Relaxed structures: TiMoGe4

In TiMoGe4, one Ti atom in 6 was replaced by Sc, V or Zr. All runs used one cell of 36 atoms, in which the atoms and the lattice relaxed.

TiMoGe4 (C2/m), relaxed in HSE06:
{"group": "C2/m", "cell": {"a": 8.975, "b": 3.288, "c": 6.699, "beta": 111.84}, "sites": [["Ge", "4i", 0.1619, 0.5, 0.8248], ["Ge", "4i", 0.162, 0.5, 0.3345], ["Mo", "2c", 0, 0, 0.5], ["Ti", "2a", 0, 0, 0]]}

TiMoGe4 (C2/m), relaxed in HSEsol:
{"group": "C2/m", "cell": {"a": 8.907, "b": 3.263, "c": 6.641, "beta": 111.82}, "sites": [["Ge", "4i", 0.1621, 0.5, 0.8256], ["Ge", "4i", 0.1622, 0.5, 0.3341], ["Mo", "2c", 0, 0, 0.5], ["Ti", "2a", 0, 0, 0]]}

Sc substituting for Ti in TiMoGe4 (C2/m), 1 in 6, relaxed in r2SCAN:
{"group": "C2/m", "cell": {"a": 13.176, "b": 9.964, "c": 9.022, "beta": 107.74}, "sites": [["Ge", "4i", 0.0875, 0.5, 0.2485], ["Ge", "4i", 0.0891, 0, 0.7462], ["Ge", "4i", 0.1663, 0, 0.5044], ["Ge", "4i", 0.1671, 0.5, 0.0048], ["Ge", "8j", 0.0881, 0.3333, 0.7487], ["Ge", "8j", 0.0899, 0.1704, 0.253], ["Ge", "8j", 0.1671, 0.3339, 0.5048], ["Ge", "8j", 0.1691, 0.17, 0.0054], ["Mo", "4i", 0.2496, 0, 0.2501], ["Mo", "8j", 0.2495, 0.1662, 0.7489], ["Sc", "2a", 0, 0, 0], ["Ti", "2d", 0, 0.5, 0.5], ["Ti", "4g", 0, 0.3341, 0], ["Ti", "4h", 0, 0.1674, 0.5]]}

Sc substituting for Ti in TiMoGe4 (C2/m), 1 in 6, relaxed in PBEsol:
{"group": "C2/m", "cell": {"a": 13.087, "b": 9.893, "c": 8.998, "beta": 108.04}, "sites": [["Ge", "4i", 0.0869, 0.5, 0.2482], ["Ge", "4i", 0.088, 0, 0.7462], ["Ge", "4i", 0.1659, 0, 0.5042], ["Ge", "4i", 0.1669, 0.5, 0.0046], ["Ge", "8j", 0.0873, 0.3334, 0.7485], ["Ge", "8j", 0.0889, 0.1701, 0.2524], ["Ge", "8j", 0.167, 0.3339, 0.5047], ["Ge", "8j", 0.1687, 0.1697, 0.0051], ["Mo", "4i", 0.2496, 0, 0.2501], ["Mo", "8j", 0.2495, 0.1662, 0.749], ["Sc", "2a", 0, 0, 0], ["Ti", "2d", 0, 0.5, 0.5], ["Ti", "4g", 0, 0.3341, 0], ["Ti", "4h", 0, 0.1676, 0.5]]}

Sc substituting for Ti in TiMoGe4 (C2/m), 1 in 6, relaxed in HSE06:
{"group": "C2/m", "cell": {"a": 13.141, "b": 9.896, "c": 9.003, "beta": 107.75}, "sites": [["Ge", "4i", 0.0876, 0.5, 0.2487], ["Ge", "4i", 0.0895, 0, 0.7469], ["Ge", "4i", 0.1666, 0, 0.5051], ["Ge", "4i", 0.1673, 0.5, 0.0054], ["Ge", "8j", 0.0884, 0.3333, 0.7494], ["Ge", "8j", 0.0903, 0.1705, 0.2536], ["Ge", "8j", 0.1675, 0.3341, 0.5055], ["Ge", "8j", 0.1693, 0.17, 0.006], ["Mo", "4i", 0.2493, 0, 0.25], ["Mo", "8j", 0.2495, 0.1663, 0.7487], ["Sc", "2a", 0, 0, 0], ["Ti", "2d", 0, 0.5, 0.5], ["Ti", "4g", 0, 0.3334, 0], ["Ti", "4h", 0, 0.1677, 0.5]]}

Sc substituting for Ti in TiMoGe4 (C2/m), 1 in 6, relaxed in HSEsol:
{"group": "C2/m", "cell": {"a": 13.035, "b": 9.816, "c": 8.934, "beta": 107.76}, "sites": [["Ge", "4i", 0.0872, 0.5, 0.2486], ["Ge", "4i", 0.0891, 0, 0.7468], ["Ge", "4i", 0.1664, 0, 0.5047], ["Ge", "4i", 0.1671, 0.5, 0.0051], ["Ge", "8j", 0.0881, 0.3333, 0.7493], ["Ge", "8j", 0.0898, 0.1704, 0.2534], ["Ge", "8j", 0.1674, 0.3341, 0.5051], ["Ge", "8j", 0.1691, 0.1699, 0.0057], ["Mo", "4i", 0.2493, 0, 0.2501], ["Mo", "8j", 0.2496, 0.1663, 0.7488], ["Sc", "2a", 0, 0, 0], ["Ti", "2d", 0, 0.5, 0.5], ["Ti", "4g", 0, 0.3334, 0], ["Ti", "4h", 0, 0.1676, 0.5]]}

V substituting for Ti in TiMoGe4 (C2/m), 1 in 6, relaxed in r2SCAN:
{"group": "C2/m", "cell": {"a": 13.034, "b": 9.929, "c": 8.971, "beta": 107.87}, "sites": [["Ge", "4i", 0.0864, 0, 0.749], ["Ge", "4i", 0.0871, 0.5, 0.2492], ["Ge", "4i", 0.167, 0.5, 0.0042], ["Ge", "4i", 0.1674, 0, 0.5045], ["Ge", "8j", 0.0851, 0.1641, 0.2456], ["Ge", "8j", 0.0866, 0.3332, 0.7491], ["Ge", "8j", 0.165, 0.1642, 0.0036], ["Ge", "8j", 0.1668, 0.3329, 0.5045], ["Mo", "4i", 0.249, 0.5, 0.749], ["Mo", "8j", 0.2497, 0.333, 0.249], ["Ti", "2d", 0, 0.5, 0.5], ["Ti", "4g", 0, 0.3349, 0], ["Ti", "4h", 0, 0.1664, 0.5], ["V", "2a", 0, 0, 0]]}

V substituting for Ti in TiMoGe4 (C2/m), 1 in 6, relaxed in PBEsol:
{"group": "C2/m", "cell": {"a": 12.958, "b": 9.866, "c": 8.947, "beta": 108.16}, "sites": [["Ge", "4i", 0.086, 0, 0.7486], ["Ge", "4i", 0.0864, 0.5, 0.2487], ["Ge", "4i", 0.1666, 0.5, 0.0039], ["Ge", "4i", 0.1671, 0, 0.5042], ["Ge", "8j", 0.0847, 0.1643, 0.2456], ["Ge", "8j", 0.086, 0.3332, 0.7487], ["Ge", "8j", 0.1649, 0.1645, 0.0034], ["Ge", "8j", 0.1664, 0.333, 0.5041], ["Mo", "4i", 0.2493, 0.5, 0.7493], ["Mo", "8j", 0.2497, 0.333, 0.2491], ["Ti", "2d", 0, 0.5, 0.5], ["Ti", "4g", 0, 0.3345, 0], ["Ti", "4h", 0, 0.1663, 0.5], ["V", "2a", 0, 0, 0]]}

V substituting for Ti in TiMoGe4 (C2/m), 1 in 6, relaxed in HSE06:
{"group": "C2/m", "cell": {"a": 12.998, "b": 9.857, "c": 8.951, "beta": 107.9}, "sites": [["Ge", "4i", 0.0869, 0, 0.7493], ["Ge", "4i", 0.0877, 0.5, 0.2503], ["Ge", "4i", 0.1677, 0.5, 0.0049], ["Ge", "4i", 0.1678, 0, 0.505], ["Ge", "8j", 0.0851, 0.1636, 0.2454], ["Ge", "8j", 0.087, 0.3329, 0.7497], ["Ge", "8j", 0.165, 0.164, 0.004], ["Ge", "8j", 0.167, 0.3325, 0.505], ["Mo", "4i", 0.2482, 0.5, 0.7481], ["Mo", "8j", 0.2495, 0.3329, 0.2487], ["Ti", "2d", 0, 0.5, 0.5], ["Ti", "4g", 0, 0.3367, 0], ["Ti", "4h", 0, 0.1662, 0.5], ["V", "2a", 0, 0, 0]]}

V substituting for Ti in TiMoGe4 (C2/m), 1 in 6, relaxed in HSEsol:
{"group": "C2/m", "cell": {"a": 12.894, "b": 9.782, "c": 8.882, "beta": 107.91}, "sites": [["Ge", "4i", 0.0865, 0, 0.7492], ["Ge", "4i", 0.0873, 0.5, 0.25], ["Ge", "4i", 0.1676, 0, 0.5046], ["Ge", "4i", 0.1676, 0.5, 0.0046], ["Ge", "8j", 0.0848, 0.1637, 0.2452], ["Ge", "8j", 0.0866, 0.3329, 0.7495], ["Ge", "8j", 0.1649, 0.164, 0.0038], ["Ge", "8j", 0.1669, 0.3325, 0.5046], ["Mo", "4i", 0.2483, 0.5, 0.7482], ["Mo", "8j", 0.2496, 0.333, 0.2488], ["Ti", "2d", 0, 0.5, 0.5], ["Ti", "4g", 0, 0.3366, 0], ["Ti", "4h", 0, 0.1662, 0.5], ["V", "2a", 0, 0, 0]]}

Zr substituting for Ti in TiMoGe4 (C2/m), 1 in 6, relaxed in r2SCAN:
{"group": "C2/m", "cell": {"a": 13.171, "b": 9.964, "c": 9.032, "beta": 107.75}, "sites": [["Ge", "4i", 0.0878, 0.5, 0.2493], ["Ge", "4i", 0.0885, 0, 0.7457], ["Ge", "4i", 0.1663, 0, 0.5038], ["Ge", "4i", 0.1672, 0.5, 0.0052], ["Ge", "8j", 0.0877, 0.3334, 0.7486], ["Ge", "8j", 0.0897, 0.1704, 0.2536], ["Ge", "8j", 0.1671, 0.334, 0.5055], ["Ge", "8j", 0.1694, 0.17, 0.0055], ["Mo", "4i", 0.2498, 0, 0.2496], ["Mo", "8j", 0.2497, 0.1664, 0.7489], ["Ti", "2d", 0, 0.5, 0.5], ["Ti", "4g", 0, 0.3343, 0], ["Ti", "4h", 0, 0.1677, 0.5], ["Zr", "2a", 0, 0, 0]]}

Zr substituting for Ti in TiMoGe4 (C2/m), 1 in 6, relaxed in PBEsol:
{"group": "C2/m", "cell": {"a": 13.083, "b": 9.898, "c": 9.006, "beta": 108.05}, "sites": [["Ge", "4i", 0.0871, 0.5, 0.2489], ["Ge", "4i", 0.0875, 0, 0.7458], ["Ge", "4i", 0.166, 0, 0.5036], ["Ge", "4i", 0.167, 0.5, 0.005], ["Ge", "8j", 0.0869, 0.3335, 0.7484], ["Ge", "8j", 0.0888, 0.1703, 0.253], ["Ge", "8j", 0.1668, 0.334, 0.5053], ["Ge", "8j", 0.1689, 0.1698, 0.0052], ["Mo", "4i", 0.2498, 0, 0.2496], ["Mo", "8j", 0.2497, 0.1663, 0.749], ["Ti", "2d", 0, 0.5, 0.5], ["Ti", "4g", 0, 0.3343, 0], ["Ti", "4h", 0, 0.1678, 0.5], ["Zr", "2a", 0, 0, 0]]}

Zr substituting for Ti in TiMoGe4 (C2/m), 1 in 6, relaxed in HSE06:
{"group": "C2/m", "cell": {"a": 13.135, "b": 9.893, "c": 9.011, "beta": 107.73}, "sites": [["Ge", "4i", 0.0881, 0.5, 0.25], ["Ge", "4i", 0.0887, 0, 0.7465], ["Ge", "4i", 0.1666, 0, 0.5045], ["Ge", "4i", 0.1677, 0.5, 0.0059], ["Ge", "8j", 0.0879, 0.3334, 0.7493], ["Ge", "8j", 0.0898, 0.1703, 0.254], ["Ge", "8j", 0.1675, 0.3341, 0.5062], ["Ge", "8j", 0.1696, 0.1699, 0.0061], ["Mo", "4i", 0.2498, 0, 0.2495], ["Mo", "8j", 0.2497, 0.1664, 0.7488], ["Ti", "2d", 0, 0.5, 0.5], ["Ti", "4g", 0, 0.3346, 0], ["Ti", "4h", 0, 0.1679, 0.5], ["Zr", "2a", 0, 0, 0]]}

Zr substituting for Ti in TiMoGe4 (C2/m), 1 in 6, relaxed in HSEsol:
{"group": "C2/m", "cell": {"a": 13.025, "b": 9.819, "c": 8.944, "beta": 107.8}, "sites": [["Ge", "4i", 0.0878, 0.5, 0.2499], ["Ge", "4i", 0.0882, 0, 0.7463], ["Ge", "4i", 0.1664, 0, 0.5042], ["Ge", "4i", 0.1674, 0.5, 0.0055], ["Ge", "8j", 0.0875, 0.3334, 0.7491], ["Ge", "8j", 0.0895, 0.1703, 0.254], ["Ge", "8j", 0.1673, 0.3341, 0.5059], ["Ge", "8j", 0.1694, 0.1699, 0.0057], ["Mo", "4i", 0.2498, 0, 0.2495], ["Mo", "8j", 0.2496, 0.1664, 0.7489], ["Ti", "2d", 0, 0.5, 0.5], ["Ti", "4g", 0, 0.3345, 0], ["Ti", "4h", 0, 0.1678, 0.5], ["Zr", "2a", 0, 0, 0]]}
